Relaxed structures: In2GaAl2As5

One point defect at a time was put into In2GaAl2As5: Ga-on-Al antisite (site 2 of 2); As vacancy (next to 3 Al and 1 In); Al-on-As antisite (next to 4 In). The perfect cell has 30 atoms. Its lattice was held, and the atoms relaxed.

A neutral Ga-on-Al antisite (site 2 of 2) in In2GaAl2As5 (Cm), 30-atom cell, relaxed in PBEsol (VASP):
30
Lattice="-6.193 -3.5755 0 6.193 -3.5755 0 2.0643 1.1918 16.888" pbc="T T T"
In -2.067 -3.577 2.402
In 2.062 -3.577 2.402
In -0.002 -0.001 2.402
As -0.002 -4.769 3.393
As -2.067 -1.193 3.393
As 2.062 -1.193 3.393
In 0.001 -4.767 6.009
In -2.063 -1.191 6.009
In 2.065 -1.192 6.009
As -4.127 -2.383 6.997
As 0.001 -2.383 6.997
As 4.13 -2.383 6.997
Ga -4.128 -2.383 9.445
Al 0.001 -2.383 9.443
Al 4.129 -2.383 9.443
As -2.066 -3.574 10.204
As 2.065 -3.577 10.204
As 0.003 0.002 10.204
Ga -2.067 -3.575 12.662
Ga 2.064 -3.578 12.662
Ga 0.001 0.001 12.662
As -0.001 -4.767 13.44
As -2.064 -1.192 13.44
As 2.064 -1.192 13.44
Al 0.001 -4.767 15.901
Al -2.063 -1.191 15.9
Al 2.065 -1.191 15.901
As -4.128 -2.383 16.654
As 0.001 -2.383 16.654
As 4.13 -2.383 16.654

A neutral As vacancy (next to 3 Al and 1 In) in In2GaAl2As5 (Cm), 30-atom cell, relaxed in PBEsol (VASP):
29
Lattice="-6.193 -3.5755 0 6.193 -3.5755 0 2.0643 1.1918 16.888" pbc="T T T"
In 0.153 0.088 1.476
In -1.987 -3.54 2.584
In 2.134 -3.526 2.584
As -1.764 -1.019 3.2
As 0.072 -4.968 3.264
As 1.927 -1.029 3.264
In 0.024 -4.835 5.917
In -1.977 -1.141 5.872
In 2.018 -1.137 5.917
As 0.012 -2.424 6.944
As 4.1 -2.353 6.944
As -4.057 -2.342 6.962
Al -4.127 -2.382 9.443
Al -0.012 -2.398 9.422
Al 4.11 -2.387 9.422
As -0.023 -0.013 10.221
As -2.069 -3.587 10.252
As 2.052 -3.574 10.252
Ga -2.089 -3.577 12.745
Ga 2.051 -3.596 12.745
Ga -0.062 -0.036 12.724
As -0.004 -4.81 13.537
As 2.026 -1.174 13.537
As -2.132 -1.231 13.643
Al -0.115 -4.802 16.003
Al 1.977 -1.274 16.003
Al -2.136 -1.233 16.174
As -0.032 -2.447 16.806
As 4.058 -2.38 16.806

A neutral Al-on-As antisite (next to 4 In) in In2GaAl2As5 (Cm), 30-atom cell, relaxed in PBEsol (VASP):
30
Lattice="-6.193 -3.5755 0 6.193 -3.5755 0 2.0643 1.1918 16.888" pbc="T T T"
In 2.145 -3.599 2.326
In -2.045 -3.494 2.326
In -0.078 -0.045 2.319
As 0.013 -4.78 3.36
As 2.06 -1.175 3.36
Al -2.081 -1.201 3.612
In 0.001 -4.768 6.004
In 2.064 -1.191 6.004
In -2.062 -1.191 6.166
As 0.031 -2.402 7.049
As 4.129 -2.348 7.049
As -4.159 -2.401 7.05
Al -4.146 -2.394 9.481
Al 0.022 -2.397 9.48
Al 4.128 -2.358 9.48
As -2.063 -3.558 10.218
As 2.08 -3.583 10.218
As -0.014 -0.008 10.21
Ga -2.067 -3.569 12.663
Ga 2.068 -3.581 12.663
Ga -0.008 -0.004 12.656
As -0.003 -4.771 13.409
As -2.065 -1.192 13.432
As 2.06 -1.192 13.409
Al -0.003 -4.779 15.856
Al -2.054 -1.186 15.878
Al 2.053 -1.189 15.856
As -4.123 -2.38 16.591
As 0.002 -2.4 16.596
As 4.115 -2.373 16.596
